Relaxed structures: CuV2O6

Films of CuV2O6 with (110) faces were cut to different thicknesses. Each has the bulk's composition, and bare surfaces. The in-plane lattice was held at the bulk's, and all atoms relaxed.

The (110) surface of CuV2O6 (P-1), 6.4 Å film, spin-polarized, relaxed in PBEsol:
18
Lattice="6.7286 -0.0002 0 -0.6167 5.2753 0 0 0 19.0976" pbc="T T F"
O 0.573 0.637 6.957
O 3.297 1.35 7.085
O 1.085 3.312 7.45
V 1.644 1.722 7.598
Cu -0.493 4.211 7.778
O 4.461 4.646 7.786
V 4.039 0.478 8.49
O 1.957 1.191 9.242
O 4.964 1.544 9.323
O -0.206 4.253 9.774
O 2.802 4.606 9.855
V 1.336 0.044 10.607
O 0.297 1.151 11.311
Cu 5.251 1.587 11.32
V 3.115 4.075 11.499
O 3.673 2.485 11.648
O 1.462 4.447 12.013
O 4.185 5.16 12.14

The (110) surface of CuV2O6 (P-1), 6.4 Å film, spin-polarized, relaxed in r2SCAN:
18
Lattice="6.6798 -0.1382 0 -0.7204 5.1638 0 0 0 19.0976" pbc="T T F"
O 0.502 0.545 6.953
O 3.235 1.272 7.043
O 0.961 3.208 7.506
V 1.575 1.633 7.57
Cu 5.995 3.883 7.822
O 4.212 4.362 7.793
V 3.974 0.397 8.458
O 1.953 1.094 9.194
O 4.976 1.445 9.217
O -0.371 4.118 9.881
O 2.652 4.469 9.904
V 1.351 0.003 10.639
O 0.393 1.201 11.305
Cu 5.29 1.542 11.276
V 3.03 3.93 11.528
O 3.644 2.355 11.591
O 1.37 4.291 12.054
O 4.103 5.018 12.145

The (110) surface of CuV2O6 (P-1), 9.6 Å film, spin-polarized, relaxed in PBEsol:
27
Lattice="6.7286 -0.0002 0 -0.6167 5.2753 0 0 0 22.3066" pbc="T T F"
O 1.045 0.563 5.98
V 1.577 1.4 7.217
O 3.393 1.579 7.241
O 0.478 2.646 7.607
O 4.188 4.539 8.045
Cu 5.732 3.55 8.173
O 1.84 0.287 8.611
V 3.904 0.561 8.626
O 4.962 1.607 9.399
O 6.255 4.041 9.923
O 2.679 5.122 10.332
V 0.701 5.156 10.396
O 0.582 1.287 10.842
Cu 5.621 2.106 11.153
O 3.931 2.926 11.464
V 3.195 4.332 11.911
O 1.217 4.366 11.975
O 4.986 0.171 12.384
O 6.279 2.605 12.907
V 0.608 3.652 13.68
O 2.673 3.926 13.695
Cu 5.51 0.663 14.133
O -0.292 4.949 14.261
O 4.035 1.567 14.699
O 1.119 2.634 15.065
V 2.936 2.813 15.089
O 3.468 3.65 16.327

The (110) surface of CuV2O6 (P-1), 12.8 Å film, spin-polarized, relaxed in PBEsol:
36
Lattice="6.7286 -0.0002 0 -0.6167 5.2753 0 0 0 25.5156" pbc="T T F"
O 1.045 0.604 5.978
V 1.573 1.429 7.225
O 3.392 1.591 7.271
O 0.478 2.669 7.636
O 4.132 4.506 8.04
Cu 5.688 3.534 8.154
O 1.822 0.297 8.61
V 3.888 0.545 8.646
O 4.991 1.56 9.397
O 6.204 4.068 9.889
O 2.651 5.138 10.356
V 0.663 5.163 10.369
O 0.55 1.279 10.881
Cu 5.586 2.075 11.16
O 3.904 2.892 11.394
O 1.153 4.305 11.915
V 3.131 4.253 11.919
O 4.853 0.039 12.581
O 6.143 2.589 12.935
O 2.498 3.599 13.6
V 0.52 3.651 13.596
O -0.253 5.012 14.122
Cu 5.41 0.553 14.356
O 3.717 1.35 14.634
V 2.988 2.741 15.147
O 0.999 2.766 15.16
O 4.175 3.836 15.627
O 6.005 1.068 16.118
V 0.379 2.084 16.87
O 2.446 2.331 16.905
Cu 4.691 4.369 17.361
O 6.247 3.397 17.475
O 3.173 5.235 17.879
O 0.875 1.038 18.245
V 2.694 1.199 18.29
O 3.223 2.024 19.538
